Relaxed structures: Fe3Co6InAl2

Biaxial strain was applied to Fe3Co6InAl2 in the (001) plane. Positive strain is tensile. Indices refer to the conventional cell of the ordered crystal (Immm). On the cubic axes of the simpler crystal in which Al and In aren't told apart, (001) is of the type {110}. The atoms and the rest of the lattice relaxed, so that the only stress is the imposed one.

Fe3Co6InAl2 (Immm), -1.2% biaxial strain in the (001) plane, spin-polarized, relaxed in PBEsol (VASP):
{"group": "Immm", "cell": {"a": 3.98, "b": 5.678, "c": 12.194}, "sites": [["Al", "4i", 0, 0, 0.3323], ["Co", "4h", 0, 0.2329, 0.5], ["Co", "8l", 0, 0.2565, 0.1714], ["Fe", "2d", 0, 0.5, 0], ["Fe", "4j", 0, 0.5, 0.3325], ["In", "2a", 0, 0, 0]]}

Fe3Co6InAl2 (Immm), -2.4% biaxial strain in the (001) plane, spin-polarized, relaxed in PBEsol (VASP):
{"group": "Immm", "cell": {"a": 3.932, "b": 5.609, "c": 12.295}, "sites": [["Al", "4i", 0, 0, 0.3326], ["Co", "4h", 0, 0.2325, 0.5], ["Co", "8l", 0, 0.2553, 0.1714], ["Fe", "2d", 0, 0.5, 0], ["Fe", "4j", 0, 0.5, 0.3323], ["In", "2a", 0, 0, 0]]}

Fe3Co6InAl2 (Immm), -3.6% biaxial strain in the (001) plane, spin-polarized, relaxed in PBEsol (VASP):
{"group": "Immm", "cell": {"a": 3.883, "b": 5.54, "c": 12.396}, "sites": [["Al", "4i", 0, 0, 0.3329], ["Co", "4h", 0, 0.2321, 0.5], ["Co", "8l", 0, 0.2541, 0.1715], ["Fe", "2d", 0, 0.5, 0], ["Fe", "4j", 0, 0.5, 0.3321], ["In", "2a", 0, 0, 0]]}

Fe3Co6InAl2 (Immm), -3.6% biaxial strain in the (001) plane, other dimensions held, spin-polarized, relaxed in PBEsol (VASP):
{"group": "Immm", "cell": {"a": 3.883, "b": 5.54, "c": 12.094}, "sites": [["Al", "4i", 0, 0, 0.3324], ["Co", "4h", 0, 0.2328, 0.5], ["Co", "8l", 0, 0.2556, 0.1713], ["Fe", "2d", 0, 0.5, 0], ["Fe", "4j", 0, 0.5, 0.3327], ["In", "2a", 0, 0, 0]]}
